Orthorhombic In2Al2AsSb3 from first principles

This crystal was derived from In2Ga2AsSb3 (Amm2; itself made from InGaSb2 by substitution) by replacing Ga by Al.

VASP relaxed the cell in PBEsol, with PBE PAW potentials (Al, As, In_d, Sb), a 450 eV cutoff, Gaussian smearing of 0.02 eV. That geometry also served for the hybrid HSE06 (PySCF). A copy was also relaxed with the machine-learned potential MACE-MPA-0 and LAK (VASP).

Computing times, on virtual CPUs of a shared server
Method | k-points | One run
PBEsol (VASP) | 6×3×3 | not given
LAK (VASP) | 6×3×3 | not given
HSE06 (PySCF) | 3×2×2 | 63 min on 1 CPU
MACE-MPA-0 | n/a | under 1 s on 1 CPU
One run is the wall time to compute the 8-atom cell from scratch, at fixed geometry with those k-points, plus any analysis of its bands, orbitals and charges, which differs between methods.

The crystal is orthorhombic (Amm2). Its primitive cell in extended XYZ format, in Å:
8
Lattice="4.3898 0 0 0 4.4216 6.2207 0 -4.4216 6.2207" pbc="T T T"
Al 0 0 12.426
Al 0 0 6.34
As 2.195 0 7.662
In 2.195 2.123 9.27
In 2.195 -2.123 9.27
Sb 2.195 0 1.466
Sb 0 -2.196 4.776
Sb 0 2.196 4.776

In has 1 As at 2.66 and 3 Sb at 2.79 Å.

Method | Band gap (eV) | Formation energy (eV/atom) | Volume per atom (Å³) | Bulk modulus (GPa)
PBEsol | 0.00 | −0.114 | 30.19 | 48
HSE06 | 0.56 | n/a | n/a | n/a
MACE-MPA-0 | n/a | −0.169 | 31.14 | 47
LAK | 0.36 | −0.301 | 32.03 | n/a

It has no band gap in PBEsol.

At 0 K, PBEsol finds no imaginary vibration at the zone centre.